Relaxed structures: Ta2NbN3

In Ta2NbN3, every Nb atom was replaced by V or W. Each began in the structure of Ta2NbN3, and the atoms and the lattice relaxed within its symmetry.

Ta2VN3 (P-62m), relaxed in r2SCAN:
{"group": "P-62m", "cell": {"a": 5.103, "c": 2.873}, "sites": [["N", "3f", 0, 0.3768, 0], ["Ta", "2d", "1/3", "2/3", 0.5], ["V", "1a", 0, 0, 0]]}

Ta2WN3 (P-62m), relaxed in r2SCAN:
{"group": "P-62m", "cell": {"a": 5.177, "c": 2.895}, "sites": [["N", "3f", 0, 0.3857, 0], ["Ta", "2d", "1/3", "2/3", 0.5], ["W", "1a", 0, 0, 0]]}
